Relaxed structures: Y2ZnSnO6

Hydrostatic pressure was applied to Y2ZnSnO6. The atoms and the lattice relaxed at each pressure.

Y2ZnSnO6 (C2/m), unstable to distortion according to a learned potential, relaxed in r2SCAN (VASP):
{"group": "C2/m", "cell": {"a": 9.829, "b": 5.524, "c": 5.453, "beta": 122.84}, "sites": [["O", "4i", 0.2364, 0.5, 0.6031], ["O", "8j", 0.0772, 0.2491, 0.8269], ["Sn", "2d", 0, 0.5, 0.5], ["Y", "4i", 0.2483, 0.5, 0.2139], ["Zn", "2a", 0, 0, 0]]}

Y2ZnSnO6 (C2/m), unstable to distortion according to a learned potential, relaxed in LDA (GPAW):
{"group": "C2/m", "cell": {"a": 9.658, "b": 5.421, "c": 5.381, "beta": 122.86}, "sites": [["O", "4i", 0.2387, 0.5, 0.6065], ["O", "8j", 0.0776, 0.2485, 0.8285], ["Sn", "2d", 0, 0.5, 0.5], ["Y", "4i", 0.2479, 0.5, 0.2135], ["Zn", "2a", 0, 0, 0]]}

Y2ZnSnO6 (C2/m), at 2.5 GPa, relaxed in r2SCAN (VASP):
{"group": "C2/m", "cell": {"a": 9.747, "b": 5.495, "c": 5.448, "beta": 123.12}, "sites": [["O", "4i", 0.2388, 0.5, 0.6069], ["O", "8j", 0.0763, 0.2491, 0.826], ["Sn", "2d", 0, 0.5, 0.5], ["Y", "4i", 0.2482, 0.5, 0.2154], ["Zn", "2a", 0, 0, 0]]}

Y2ZnSnO6 (C2/m), at 2.5 GPa, relaxed in PBEsol (VASP):
{"group": "C2/m", "cell": {"a": 9.733, "b": 5.474, "c": 5.43, "beta": 122.97}, "sites": [["O", "4i", 0.2392, 0.5, 0.6059], ["O", "8j", 0.078, 0.2486, 0.8285], ["Sn", "2d", 0, 0.5, 0.5], ["Y", "4i", 0.2479, 0.5, 0.2138], ["Zn", "2a", 0, 0, 0]]}

Y2ZnSnO6 (C2/m), at 5 GPa, relaxed in r2SCAN (VASP):
{"group": "C2/m", "cell": {"a": 9.678, "b": 5.467, "c": 5.442, "beta": 123.35}, "sites": [["O", "4i", 0.2406, 0.5, 0.6099], ["O", "8j", 0.0755, 0.2491, 0.8252], ["Sn", "2d", 0, 0.5, 0.5], ["Y", "4i", 0.2481, 0.5, 0.2166], ["Zn", "2a", 0, 0, 0]]}

Y2ZnSnO6 (C2/m), at 5 GPa, relaxed in PBEsol (VASP):
{"group": "C2/m", "cell": {"a": 9.662, "b": 5.445, "c": 5.425, "beta": 123.21}, "sites": [["O", "4i", 0.241, 0.5, 0.6089], ["O", "8j", 0.0773, 0.2486, 0.8277], ["Sn", "2d", 0, 0.5, 0.5], ["Y", "4i", 0.2478, 0.5, 0.2151], ["Zn", "2a", 0, 0, 0]]}

Y2ZnSnO6 (C2/m), at 7.5 GPa, relaxed in r2SCAN (VASP):
{"group": "C2/m", "cell": {"a": 9.615, "b": 5.441, "c": 5.436, "beta": 123.54}, "sites": [["O", "4i", 0.2421, 0.5, 0.6123], ["O", "8j", 0.0749, 0.249, 0.8246], ["Sn", "2d", 0, 0.5, 0.5], ["Y", "4i", 0.2479, 0.5, 0.2177], ["Zn", "2a", 0, 0, 0]]}

Y2ZnSnO6 (C2/m), at 7.5 GPa, relaxed in PBEsol (VASP):
{"group": "C2/m", "cell": {"a": 9.595, "b": 5.417, "c": 5.42, "beta": 123.42}, "sites": [["O", "4i", 0.2427, 0.5, 0.6115], ["O", "8j", 0.0766, 0.2485, 0.827], ["Sn", "2d", 0, 0.5, 0.5], ["Y", "4i", 0.2476, 0.5, 0.2162], ["Zn", "2a", 0, 0, 0]]}

Y2ZnSnO6 (C2/m), at 7.5 GPa, relaxed in LDA (GPAW):
{"group": "C2/m", "cell": {"a": 9.459, "b": 5.342, "c": 5.368, "beta": 123.51}, "sites": [["O", "4i", 0.2439, 0.5, 0.6146], ["O", "8j", 0.0755, 0.2484, 0.8262], ["Sn", "2d", 0, 0.5, 0.5], ["Y", "4i", 0.2473, 0.5, 0.217], ["Zn", "2a", 0, 0, 0]]}
